Relaxed structures: Bi5SbS3Te6

Sheets with different numbers of (001) layers were taken from layered Bi5SbS3Te6, stacked as in the bulk. Indices refer to the conventional cell of the ordered crystal (Cm). Each sheet stands free in vacuum, and its atoms and in-plane lattice relaxed.

Bi5SbS3Te6 (Cm), relaxed in rVV10 (our DFT code):
{"group": "Cm", "cell": {"a": 22.53, "b": 4.335, "c": 11.254, "beta": 115.88}, "sites": [["Bi", "2a", 0.0704, 0, 0.8098], ["Bi", "2a", 0.1025, 0.5, 0.1949], ["Bi", "2a", 0.2351, 0.5, 0.797], ["Bi", "2a", 0.3975, 0, 0.7827], ["Bi", "2a", 0.4323, 0.5, 0.2055], ["S", "2a", 0.1631, 0.5, 0.9879], ["S", "2a", 0.3108, 0.5, 0.6555], ["S", "2a", 0.4862, 0, 0.6678], ["Sb", "2a", 0.2579, 0, 0.1801], ["Te", "2a", 0.0291, 0.5, 0.3757], ["Te", "2a", 0.1401, 0, 0.6226], ["Te", "2a", 0.1979, 0, 0.3709], ["Te", "2a", 0.335, 0, 0.9974], ["Te", "2a", 0.3469, 0.5, 0.3585], ["Te", "2a", 0.4955, 0.5, 0.9938]]}

Bi5SbS3Te6 (Cm), relaxed in r2SCAN+D3(BJ)+SOC (our DFT code):
{"group": "Cm", "cell": {"a": 22.122, "b": 4.254, "c": 11.227, "beta": 115.45}, "sites": [["Bi", "2a", 0.0723, 0, 0.8156], ["Bi", "2a", 0.1024, 0.5, 0.1937], ["Bi", "2a", 0.2357, 0.5, 0.7926], ["Bi", "2a", 0.3993, 0, 0.7889], ["Bi", "2a", 0.431, 0.5, 0.2044], ["S", "2a", 0.1656, 0.5, 0.9987], ["S", "2a", 0.3115, 0.5, 0.6586], ["S", "2a", 0.4901, 0, 0.6771], ["Sb", "2a", 0.2551, 0, 0.1713], ["Te", "2a", 0.0278, 0.5, 0.3728], ["Te", "2a", 0.1395, 0, 0.6221], ["Te", "2a", 0.1973, 0, 0.3653], ["Te", "2a", 0.3337, 0, 0.996], ["Te", "2a", 0.3436, 0.5, 0.35], ["Te", "2a", 0.4952, 0.5, 0.993]]}

Bi5SbS3Te6 (Cm), relaxed in LDA (CP2K):
{"group": "Cm", "cell": {"a": 21.943, "b": 4.22, "c": 10.903, "beta": 115.91}, "sites": [["Bi", "2a", 0.0711, 0, 0.811], ["Bi", "2a", 0.1027, 0.5, 0.1976], ["Bi", "2a", 0.2347, 0.5, 0.7964], ["Bi", "2a", 0.3977, 0, 0.7838], ["Bi", "2a", 0.4317, 0.5, 0.2058], ["S", "2a", 0.1651, 0.5, 0.9909], ["S", "2a", 0.3094, 0.5, 0.6505], ["S", "2a", 0.4874, 0, 0.6655], ["Sb", "2a", 0.2561, 0, 0.1758], ["Te", "2a", 0.0292, 0.5, 0.3798], ["Te", "2a", 0.1393, 0, 0.6184], ["Te", "2a", 0.199, 0, 0.3752], ["Te", "2a", 0.3347, 0, 0.9965], ["Te", "2a", 0.3463, 0.5, 0.3592], ["Te", "2a", 0.4956, 0.5, 0.9936]]}

A sheet of Bi5SbS3Te6 (Cm), 1 layer, relaxed in r2SCAN+D3(BJ) (our DFT code):
15
Lattice="11.2048 0.0001 0 -0.7997 4.157 0 0 0 20.6247" pbc="T T F"
Te 5.619 3.236 6.449
S 2.443 0.47 6.892
S 9.511 1.83 7.088
Bi 4.751 0.914 8.173
Bi 0.788 2.307 8.196
Bi 7.943 3.683 8.432
Te 0.061 0.012 10.278
S 7.233 1.391 10.283
Te 3.189 2.769 10.305
Sb 5.712 3.254 12.077
Bi 9.514 1.83 12.267
Bi 2.418 0.465 12.385
Te 5.03 0.968 13.855
Te 7.915 3.678 14.028
Te 0.709 2.292 14.108

A sheet of Bi5SbS3Te6 (Cm), 1 layer, relaxed in rVV10 (our DFT code):
15
Lattice="11.384 -0.0005 0 -0.8127 4.2246 0 0 0 20.6247" pbc="T T F"
Te 5.712 3.289 6.4
S 2.484 0.478 6.83
S 9.666 1.859 7.015
Bi 0.799 2.344 8.14
Bi 4.835 0.93 8.157
Bi 8.078 3.745 8.39
Te 0.07 0.013 10.281
S 7.336 1.411 10.26
Te 3.231 2.812 10.314
Sb 5.799 3.306 12.099
Bi 9.668 1.86 12.294
Bi 2.456 0.472 12.439
Te 5.119 0.985 13.924
Te 8.04 3.737 14.089
Te 0.705 2.326 14.184

A sheet of Bi5SbS3Te6 (Cm), 1 layer, relaxed in r2SCAN+D3(BJ)+SOC (our DFT code):
15
Lattice="11.2017 -0.0014 0 -0.8 4.1587 0 0 0 20.6247" pbc="T T F"
Te 5.621 3.238 6.417
S 2.436 0.469 6.857
S 9.483 1.824 7.078
Bi 4.736 0.911 8.138
Bi 0.78 2.306 8.193
Bi 7.94 3.684 8.44
Te 0.061 0.012 10.271
S 7.215 1.388 10.326
Te 3.195 2.771 10.299
Sb 5.714 3.256 12.04
Bi 9.522 1.832 12.295
Bi 2.439 0.469 12.416
Te 5.05 0.971 13.86
Te 7.895 3.675 14.042
Te 0.724 2.296 14.146

A sheet of Bi5SbS3Te6 (Cm), 1 layer, relaxed in LDA (CP2K):
15
Lattice="11.0814 -0.0003 0 -0.7911 4.112 0 0 0 20.6247" pbc="T T F"
Te 5.563 3.202 6.499
S 2.441 0.47 6.915
S 9.386 1.806 7.091
Bi 4.731 0.91 8.245
Bi 0.789 2.284 8.211
Bi 7.859 3.644 8.458
Te 0.067 0.013 10.279
S 7.114 1.369 10.274
Te 3.141 2.736 10.312
Sb 5.651 3.219 12.02
Bi 9.411 1.81 12.226
Bi 2.392 0.46 12.378
Te 4.989 0.96 13.83
Te 7.822 3.637 13.992
Te 0.676 2.262 14.084

A sheet of Bi5SbS3Te6 (Cm), 2 layers, relaxed in r2SCAN+D3(BJ) (our DFT code):
30
Lattice="11.2201 -0.0008 0 -0.8012 4.1646 0 0 0 30.7476" pbc="T T F"
Te 5.612 3.239 6.372
S 2.409 0.463 6.821
S 9.485 1.825 7.045
Bi 4.726 0.909 8.073
Bi 0.759 2.305 8.135
Bi 7.923 3.684 8.385
Te 0.03 0.006 10.215
Te 3.188 2.773 10.206
S 7.223 1.39 10.252
Sb 5.688 3.254 12.037
Bi 9.489 1.826 12.2
Bi 2.434 0.468 12.266
Te 4.994 0.961 13.817
Te 0.74 2.302 13.984
Te 7.88 3.675 13.968
Te 10.347 4.15 16.708
S 7.201 1.385 17.091
S 3.062 2.748 17.236
Bi 9.496 1.827 18.436
Bi 5.525 3.222 18.366
Bi 2.294 0.441 18.609
S 0.771 2.308 20.436
Te 4.812 0.926 20.462
Te 7.907 3.68 20.525
Sb 0.035 0.007 22.259
Bi 3.048 2.746 22.443
Bi 7.145 1.375 22.589
Te 9.785 1.882 24.032
Te 2.246 0.432 24.2
Te 5.428 3.203 24.306

A sheet of Bi5SbS3Te6 (Cm), 2 layers, relaxed in rVV10 (our DFT code):
30
Lattice="11.4254 0 0 -0.8155 4.239 0 0 0 30.7476" pbc="T T F"
Te 5.735 3.301 6.359
S 2.465 0.474 6.798
S 9.671 1.86 7.017
Bi 4.834 0.93 8.084
Bi 0.782 2.348 8.116
Bi 8.088 3.754 8.387
Te 3.252 2.824 10.24
Te 0.045 0.009 10.254
S 7.349 1.414 10.269
Sb 5.79 3.312 12.103
Bi 2.498 0.481 12.336
Bi 9.675 1.861 12.268
Te 5.088 0.979 13.933
Te 0.773 2.347 14.084
Te 8.023 3.741 14.069
Te 10.524 4.223 16.638
S 7.328 1.41 16.983
S 3.121 2.798 17.106
Bi 5.616 3.278 18.275
Bi 9.658 1.858 18.401
Bi 2.345 0.451 18.528
Te 4.905 0.944 20.426
S 0.777 2.347 20.374
Te 8.022 3.741 20.509
Sb 0.017 0.003 22.244
Bi 3.091 2.793 22.427
Bi 7.26 1.397 22.621
Te 9.966 1.917 24.061
Te 2.274 0.438 24.213
Te 5.492 3.254 24.349

A sheet of Bi5SbS3Te6 (Cm), 2 layers, relaxed in r2SCAN+D3(BJ)+SOC (our DFT code):
30
Lattice="11.2264 -0.0013 0 -0.8018 4.1678 0 0 0 30.7476" pbc="T T F"
Te 5.627 3.244 6.364
S 2.415 0.465 6.817
S 9.471 1.822 7.066
Bi 4.73 0.91 8.062
Bi 0.763 2.308 8.162
Bi 7.939 3.688 8.425
Te 0.037 0.007 10.236
Te 3.204 2.777 10.228
S 7.214 1.388 10.328
Sb 5.704 3.258 12.029
Bi 2.472 0.476 12.327
Bi 9.514 1.83 12.264
Te 5.024 0.966 13.853
Te 7.87 3.675 14.016
Te 0.77 2.309 14.057
Te 10.348 4.152 16.644
S 7.188 1.383 17.018
S 3.034 2.745 17.193
Bi 5.497 3.219 18.335
Bi 9.463 1.82 18.374
Bi 2.286 0.44 18.596
Te 4.813 0.926 20.422
S 0.754 2.306 20.451
Te 7.912 3.683 20.487
Sb 0.03 0.006 22.187
Bi 3.047 2.747 22.438
Bi 7.164 1.378 22.597
Te 9.808 1.887 24.001
Te 2.227 0.428 24.18
Te 5.441 3.208 24.313

A sheet of Bi5SbS3Te6 (Cm), 2 layers, relaxed in LDA (CP2K):
30
Lattice="11.1254 0.0007 0 -0.7938 4.1265 0 0 0 30.7476" pbc="T T F"
Te 5.606 3.218 6.617
S 2.44 0.469 7.055
S 9.416 1.811 7.252
Bi 4.763 0.916 8.336
Bi 0.79 2.292 8.354
Bi 7.893 3.658 8.61
Te 0.052 0.01 10.421
S 7.134 1.372 10.424
Te 3.182 2.752 10.403
Sb 5.669 3.23 12.166
Bi 2.455 0.472 12.433
Bi 9.451 1.818 12.396
Te 4.98 0.958 13.983
Te 0.773 2.288 14.166
Te 7.814 3.643 14.153
Te 10.232 4.108 16.56
S 7.135 1.373 16.885
S 2.996 2.716 17.024
Bi 5.46 3.19 18.192
Bi 9.399 1.808 18.309
Bi 2.257 0.434 18.438
S 0.713 2.277 20.24
Te 4.758 0.915 20.263
Te 7.79 3.638 20.341
Sb 0.005 0.001 22.001
Bi 2.991 2.715 22.203
Bi 7.055 1.357 22.4
Te 9.692 1.865 23.805
Te 2.189 0.421 23.955
Te 5.321 3.163 24.089
